Relaxed structures: GaN

Biaxial strain was applied to GaN in the (0001) plane. Positive strain is tensile. The atoms and the rest of the lattice relaxed, so that the only stress is the imposed one.

GaN (P63mc), +1% biaxial strain in the (0001) plane, relaxed in PBE (VASP):
{"group": "P6_3mc", "cell": {"a": 3.251, "c": 5.221}, "sites": [["Ga", "2b", "1/3", "2/3", 0.998], ["N", "2b", "1/3", "2/3", 0.377]]}

GaN (P63mc), +2% biaxial strain in the (0001) plane, relaxed in PBE (VASP):
{"group": "P6_3mc", "cell": {"a": 3.283, "c": 5.199}, "sites": [["Ga", "2b", "1/3", "2/3", 0.997], ["N", "2b", "1/3", "2/3", 0.378]]}

GaN (P63mc), +3% biaxial strain in the (0001) plane, other dimensions held, relaxed in PBE (VASP):
{"group": "P6_3mc", "cell": {"a": 3.315, "c": 5.244}, "sites": [["Ga", "2b", "1/3", "2/3", 0.9972], ["N", "2b", "1/3", "2/3", 0.3778]]}
